Computed properties of Ba3TiSn2O9 (P-3m1)

This crystal was modelled from SrSnO3 (Imma) by replacing Sr by Ba, then replacing 33.3% of the Sn by Ru in an ordered pattern, then replacing Ru by Ti.

How was it computed?
PBEsol: plane-wave DFT (Quantum ESPRESSO), gave the structure
SevenNet-l3i5: machine-learned potential, relaxed for itself
PBE: plane-wave DFT (VASP), at the PBEsol geometry

Computing times, on virtual CPUs of a shared server
Method | k-points | One run
PBEsol (Quantum ESPRESSO) | 7×7×5 | 3.6 min on 8 CPUs
PBE (VASP) | 7×7×5 | not given
SevenNet-l3i5 | n/a | under 1 s on 1 CPU
One run is the wall time to compute the 15-atom cell from scratch, at fixed geometry with those k-points, plus any analysis of its bands, orbitals and charges, which differs between methods.

Where are the atoms?
The crystal is trigonal, P-3m1 (No. 164), with a = 5.765 Å, c = 7.063 Å. Its sites are O 6i (0.1619, 0.3238, 0.160), 3f (0, 1/2, 1/2); Ba 2d (2/3, 1/3, 0.166), 1b (0, 0, 1/2); Ti 1a (0, 0, 0); Sn 2d (1/3, 2/3, 0.328). Ti has 6 O at 1.97 Å; Sn has 6 O at 2.06 to 2.08 Å.

What does the calculation predict?
Property | Method and value
Band gap (eV) | PBEsol gives 2.57, PBE gives 2.66
Formation energy (eV/atom) | PBEsol gives −2.588, SevenNet-l3i5 gives −2.492
Volume per atom (Å³) | PBEsol gives 13.55, SevenNet-l3i5 gives 14.14
Bulk modulus (GPa) | SevenNet-l3i5 gives 147
Harmonic-mean electron mass (m_e) | PBE gives 0.348

In PBEsol the gap is indirect.

What is known of its stability?
At 0 K, SevenNet-l3i5 finds no imaginary vibration in a supercell of 60 atoms.